Relaxed structures: YPdGa2

In YPdGa2, one Ga atom in 16 was replaced by Ge, Cd or Sn. All runs used one cell of 32 atoms, in which the atoms and the lattice relaxed.

YPdGa2 (Cmcm), relaxed in HSE06:
{"group": "Cmcm", "cell": {"a": 4.397, "b": 10.122, "c": 6.626}, "sites": [["Ga", "8f", 0, 0.3708, 0.0546], ["Pd", "4c", 0, 0.2025, 0.75], ["Y", "4c", 0, 0.0865, 0.25]]}

Ge substituting for Ga in YPdGa2 (Cmcm), 1 in 16, relaxed in r2SCAN:
32
Lattice="-4.4049 0.0092 6.5739 4.4049 0.0092 6.5739 4.4049 10.1179 0.0141" pbc="T T T"
Pd 4.418 8.083 1.63
Y 0.001 0.891 1.656
Pd 2.202 3.028 1.659
Y 2.202 5.964 1.653
Ga 0.004 3.776 2.929
Ga 2.202 8.821 2.929
Ga 4.406 6.369 3.645
Ga 2.202 1.301 3.655
Pd 0.001 2.035 4.936
Y 2.202 4.183 4.933
Pd 2.202 7.104 4.964
Y 4.386 9.219 4.965
Ga 2.202 1.295 6.221
Ga -2.202 1.352 6.229
Ga -0.023 6.32 6.21
Ga 4.428 6.32 6.21
Ga -0.001 3.767 6.937
Ga 4.406 3.767 6.937
Ga 6.607 8.842 6.937
Ge 2.202 8.895 6.951
Y -0.001 0.9 8.23
Pd 2.202 3.031 8.227
Y 2.202 5.96 8.204
Pd 4.392 8.092 8.204
Ga -0.004 3.785 9.503
Ga 2.202 8.849 9.541
Ga 2.202 1.291 10.228
Ga 4.404 6.378 10.219
Pd -0.001 2.044 11.51
Y 2.202 4.182 11.497
Pd 2.202 7.108 11.503
Y 4.424 9.228 11.539

Ge substituting for Ga in YPdGa2 (Cmcm), 1 in 16, relaxed in PBEsol:
32
Lattice="-4.3698 0.0082 6.5251 4.3698 0.0082 6.5251 4.3698 10.0363 0.0126" pbc="T T T"
Y 0.001 0.879 1.642
Pd 2.185 3.005 1.645
Y 2.185 5.91 1.639
Pd 4.385 8.021 1.616
Ga 0.003 3.74 2.916
Ga 2.185 8.744 2.913
Ga 2.185 1.295 3.618
Ga 4.369 6.321 3.61
Pd 0.001 2.019 4.899
Y 2.185 4.154 4.897
Pd 2.185 7.047 4.925
Y 4.353 9.152 4.924
Ga -2.185 1.339 6.189
Ga 2.185 1.289 6.182
Ga -0.019 6.277 6.173
Ga 4.389 6.277 6.173
Ga 0 3.732 6.878
Ga 4.37 3.732 6.878
Ge 2.185 8.805 6.888
Ga 6.555 8.762 6.875
Y 2.185 5.903 8.148
Pd 4.355 8.029 8.141
Y -0.001 0.887 8.167
Pd 2.185 3.004 8.166
Ga -0.003 3.748 9.441
Ga 2.185 8.77 9.478
Ga 2.185 1.285 10.143
Ga 4.37 6.33 10.135
Pd -0.001 2.027 11.424
Y 2.185 4.152 11.415
Pd 2.185 7.046 11.42
Y 4.387 9.16 11.45

Ge substituting for Ga in YPdGa2 (Cmcm), 1 in 16, relaxed in HSE06:
32
Lattice="-4.4016 0.0099 6.6057 4.4016 0.0099 6.6057 4.4016 10.1232 0.0152" pbc="T T T"
Pd 4.419 8.08 1.633
Y 0.001 0.874 1.666
Pd 2.201 3.019 1.666
Y 2.201 5.952 1.661
Ga 0.005 3.764 2.946
Ga 2.201 8.809 2.946
Ga 2.201 1.316 3.67
Ga 4.402 6.391 3.658
Pd 0.001 2.046 4.96
Y 2.201 4.206 4.956
Pd 2.201 7.122 4.996
Y 4.378 9.24 4.997
Ga -0.025 6.337 6.242
Ga 4.426 6.337 6.242
Ga 2.201 1.312 6.255
Ga -2.201 1.364 6.263
Ga 0 3.753 6.966
Ga 4.402 3.753 6.966
Ga 6.602 8.832 6.966
Ge 2.201 8.887 6.984
Y 2.201 5.95 8.243
Pd 4.385 8.09 8.238
Y -0.001 0.884 8.271
Pd 2.201 3.024 8.269
Ga -0.005 3.774 9.552
Ga 2.201 8.837 9.594
Ga 2.201 1.307 10.275
Ga 4.401 6.401 10.264
Pd -0.001 2.056 11.565
Y 2.201 4.199 11.552
Pd 2.201 7.122 11.561
Y 4.425 9.25 11.603

Cd substituting for Ga in YPdGa2 (Cmcm), 1 in 16, relaxed in r2SCAN:
32
Lattice="-4.412 -0.0173 6.6343 4.412 -0.0173 6.6343 4.412 10.1317 -0.0265" pbc="T T T"
Y 0 0.894 1.647
Pd 2.206 3.031 1.664
Y 2.206 5.955 1.652
Pd 4.354 8.059 1.715
Ga -0.013 3.755 2.943
Ga 2.206 8.879 2.941
Ga 2.206 1.27 3.669
Ga 4.449 6.317 3.692
Pd 2.206 7.024 4.829
Y 4.457 9.236 4.895
Pd 0.004 2.038 4.961
Y 2.206 4.126 4.974
Ga -2.206 1.348 6.246
Ga 2.206 1.269 6.253
Ga 0.037 6.388 6.27
Ga 4.375 6.388 6.27
Cd 2.206 8.82 6.927
Ga -0.006 3.763 6.993
Ga 4.418 3.763 6.993
Ga 6.618 8.826 6.989
Y 0 0.877 8.281
Pd 2.206 2.994 8.267
Y 2.206 5.916 8.294
Pd 4.47 8.041 8.35
Ga 0.013 3.738 9.577
Ga 2.206 8.769 9.577
Ga 2.206 1.295 10.307
Ga 4.375 6.299 10.327
Y 4.367 9.219 11.529
Pd -0.004 2.021 11.595
Y 2.206 4.161 11.604
Pd 2.206 7.074 11.639

Cd substituting for Ga in YPdGa2 (Cmcm), 1 in 16, relaxed in PBEsol:
32
Lattice="-4.3808 -0.0152 6.5811 4.3808 -0.0152 6.5811 4.3808 10.0397 -0.0233" pbc="T T T"
Y 0 0.879 1.633
Y 2.19 5.898 1.643
Pd 2.19 3.006 1.652
Pd 4.325 7.987 1.702
Ga -0.013 3.715 2.928
Ga 2.19 8.793 2.931
Ga 2.19 1.266 3.632
Ga 4.417 6.262 3.656
Pd 2.19 6.963 4.801
Pd 0.004 2.018 4.922
Y 2.19 4.097 4.931
Y 4.423 9.155 4.863
Ga -2.19 1.342 6.206
Ga 2.19 1.263 6.211
Ga 0.034 6.334 6.23
Ga 4.347 6.334 6.23
Ga -0.003 3.728 6.928
Ga 4.384 3.728 6.928
Ga 6.571 8.743 6.929
Cd 2.19 8.753 6.87
Y 0 0.864 8.214
Pd 2.19 2.971 8.201
Y 2.19 5.865 8.226
Pd 4.436 7.972 8.283
Ga 0.013 3.7 9.509
Ga 2.19 8.693 9.506
Ga 2.19 1.29 10.217
Ga 4.344 6.247 10.237
Y 4.338 9.14 11.444
Pd -0.004 2.003 11.504
Y 2.19 4.129 11.512
Pd 2.19 7.012 11.543

Cd substituting for Ga in YPdGa2 (Cmcm), 1 in 16, relaxed in HSE06:
32
Lattice="-4.4101 -0.0169 6.6874 4.4101 -0.0169 6.6874 4.4101 10.1175 -0.0261" pbc="T T T"
Y 0.002 0.874 1.66
Pd 2.205 3.018 1.677
Y 2.205 5.933 1.667
Pd 4.351 8.036 1.731
Ga -0.015 3.731 2.971
Ga 2.205 8.855 2.963
Ga 2.205 1.288 3.695
Ga 4.45 6.322 3.722
Pd 2.205 7.026 4.862
Y 4.455 9.241 4.931
Pd 0.004 2.046 5.002
Y 2.205 4.139 5.015
Ga 2.205 1.286 6.308
Ga -2.205 1.359 6.3
Ga 0.036 6.396 6.324
Ga 4.374 6.396 6.324
Ga -0.004 3.741 7.047
Ga 4.414 3.741 7.047
Cd 2.205 8.793 6.982
Ga 6.615 8.798 7.041
Y -0.002 0.857 8.347
Pd 2.205 2.978 8.335
Y 2.205 5.891 8.362
Pd 4.469 8.019 8.418
Ga 0.015 3.714 9.659
Ga 2.205 8.742 9.655
Ga 2.205 1.31 10.387
Ga 4.37 6.305 10.409
Y 4.365 9.224 11.619
Pd -0.004 2.029 11.689
Y 2.205 4.174 11.699
Pd 2.205 7.076 11.73

Sn substituting for Ga in YPdGa2 (Cmcm), 1 in 16, relaxed in r2SCAN:
32
Lattice="-4.4142 -0.009 6.6228 4.4142 -0.009 6.6228 4.4142 10.1597 -0.0138" pbc="T T T"
Y -0.017 0.905 1.658
Pd 2.207 3.039 1.678
Y 2.207 5.974 1.657
Pd 4.389 8.093 1.677
Ga -0.005 3.78 2.939
Ga 2.207 8.871 2.942
Ga 2.207 1.289 3.665
Ga 4.427 6.364 3.672
Pd 2.207 7.085 4.901
Y 4.463 9.271 4.909
Pd 0.006 2.048 4.955
Y 2.207 4.167 4.96
Ga 2.207 1.28 6.248
Ga -2.207 1.429 6.26
Ga 0.001 6.357 6.256
Ga 4.413 6.357 6.256
Sn 2.207 8.89 6.937
Ga -0.004 3.769 6.98
Ga 4.418 3.769 6.98
Ga 6.621 8.846 6.98
Y 0.017 0.896 8.28
Pd 2.207 3.002 8.27
Y 2.207 5.907 8.284
Pd 4.439 8.084 8.299
Ga 0.005 3.771 9.561
Ga 2.207 8.804 9.621
Ga 2.207 1.284 10.303
Ga 4.402 6.355 10.295
Y 4.365 9.262 11.532
Pd -0.006 2.039 11.578
Y 2.207 4.185 11.569
Pd 2.207 7.09 11.607

Sn substituting for Ga in YPdGa2 (Cmcm), 1 in 16, relaxed in PBEsol:
32
Lattice="-4.3798 -0.0086 6.5721 4.3798 -0.0086 6.5721 4.3798 10.0759 -0.0131" pbc="T T T"
Y -0.016 0.893 1.643
Y 2.19 5.922 1.645
Pd 2.19 3.017 1.667
Pd 4.356 8.028 1.664
Ga -0.007 3.743 2.925
Ga 2.19 8.794 2.929
Ga 2.19 1.281 3.627
Ga 4.393 6.314 3.637
Pd 0.006 2.03 4.917
Y 2.19 4.135 4.922
Pd 2.19 7.024 4.864
Y 4.428 9.199 4.873
Ga 2.19 1.274 6.207
Ga -2.19 1.423 6.218
Ga 0.003 6.311 6.217
Ga 4.377 6.311 6.217
Ga -0.003 3.735 6.919
Ga 4.383 3.735 6.919
Sn 2.19 8.819 6.877
Ga 6.57 8.769 6.92
Y 0.016 0.884 8.215
Pd 2.19 2.979 8.205
Y 2.19 5.857 8.22
Pd 4.403 8.02 8.236
Ga 0.007 3.734 9.497
Ga 2.19 8.726 9.555
Ga 2.19 1.279 10.215
Ga 4.366 6.306 10.209
Y 4.331 9.191 11.446
Pd -0.006 2.021 11.489
Y 2.19 4.156 11.482
Pd 2.19 7.031 11.52

Sn substituting for Ga in YPdGa2 (Cmcm), 1 in 16, relaxed in HSE06:
32
Lattice="-4.4117 -0.0075 6.6537 4.4117 -0.0075 6.6537 4.4117 10.163 -0.0115" pbc="T T T"
Y -0.016 0.889 1.667
Pd 2.206 3.029 1.684
Y 2.206 5.962 1.668
Pd 4.391 8.09 1.681
Ga -0.004 3.768 2.956
Ga 2.206 8.858 2.959
Ga 2.206 1.306 3.68
Ga 4.424 6.385 3.686
Pd 2.206 7.1 4.931
Y 4.455 9.29 4.94
Pd 0.006 2.059 4.979
Y 2.206 4.189 4.983
Ga 2.206 1.298 6.282
Ga -2.206 1.436 6.294
Ga -0.002 6.374 6.289
Ga 4.414 6.374 6.289
Ga -0.002 3.756 7.009
Ga 4.414 3.756 7.009
Ga 6.618 8.835 7.009
Sn 2.206 8.884 6.972
Y 0.016 0.881 8.32
Pd 2.206 2.995 8.311
Y 2.206 5.898 8.321
Pd 4.433 8.082 8.335
Ga 0.004 3.76 9.61
Ga 2.206 8.795 9.671
Ga 2.206 1.3 10.349
Ga 4.399 6.377 10.34
Pd -0.006 2.052 11.633
Y 2.206 4.202 11.623
Y 4.368 9.283 11.594
Pd 2.206 7.105 11.66
